Relaxed structures: ZnIn2S4

Biaxial strain was applied to a sheet of ZnIn2S4 in its plane. Positive strain is tensile. Only the atoms relaxed in the strained cells.

A sheet of ZnIn2S4, relaxed in PBE (GPAW):
7
Lattice="3.9153 0 0 -1.9577 3.3908 0 0 0 22.3951" pbc="T T F"
S 0 0 6.38
Zn 0 2.261 6.64
S 0 2.261 9.675
In 0 0 10.889
S 1.958 1.13 12.499
In 1.958 1.13 14.92
S 0 0 16.059

A sheet of ZnIn2S4, -2.4% biaxial strain in its plane, relaxed in PBE (GPAW):
7
Lattice="3.8212 0 0 -1.9106 3.3092 0 0 0 22.3951" pbc="T T F"
S 0 0 6.23
Zn 0 2.206 6.573
S 0 2.206 9.654
In 0 0 10.915
S 1.911 1.103 12.554
In 1.911 1.103 14.97
S 0 0 16.168

A sheet of ZnIn2S4, -1.2% biaxial strain in its plane, relaxed in PBE (GPAW):
7
Lattice="3.8682 0 0 -1.9341 3.3499 0 0 0 22.3951" pbc="T T F"
S 0 0 6.297
Zn 0 2.233 6.587
S 0 2.233 9.67
In 0 0 10.907
S 1.934 1.117 12.532
In 1.934 1.117 14.951
S 0 0 16.119

A sheet of ZnIn2S4, +1.2% biaxial strain in its plane, relaxed in PBE (GPAW):
7
Lattice="3.9621 0 0 -1.9811 3.4313 0 0 0 22.3951" pbc="T T F"
S 0 0 6.461
Zn 0 2.288 6.708
S 0 2.288 9.677
In 0 0 10.869
S 1.981 1.144 12.463
In 1.981 1.144 14.888
S 0 0 15.998

A sheet of ZnIn2S4, +2.4% biaxial strain in its plane, relaxed in PBE (GPAW):
7
Lattice="4.0091 0 0 -2.0046 3.472 0 0 0 22.3951" pbc="T T F"
S 0 0 6.541
Zn 0 2.315 6.784
S 0 2.315 9.677
In 0 0 10.847
S 2.005 1.157 12.426
In 2.005 1.157 14.854
S 0 0 15.935

A sheet of ZnIn2S4, +2.4% biaxial strain in its plane, relaxed in r2SCAN (GPAW):
7
Lattice="3.971 0 0 -1.9855 3.439 0 0 0 22.3951" pbc="T T F"
S 0 0 6.603
Zn 0 2.293 6.788
S 0 2.293 9.684
In 0 0 10.833
S 1.986 1.146 12.426
In 1.986 1.146 14.825
S 0 0 15.904

A sheet of ZnIn2S4, +2.4% biaxial strain in its plane, relaxed in PBE+D4 (CP2K):
7
Lattice="3.9792 0 0 -1.9896 3.4461 0 0 0 22.3951" pbc="T T F"
S 0 0 6.62
Zn 0 2.297 6.838
S 0 2.297 9.646
In 0 0 10.828
S 1.99 1.149 12.395
In 1.99 1.149 14.817
S 0 0 15.92
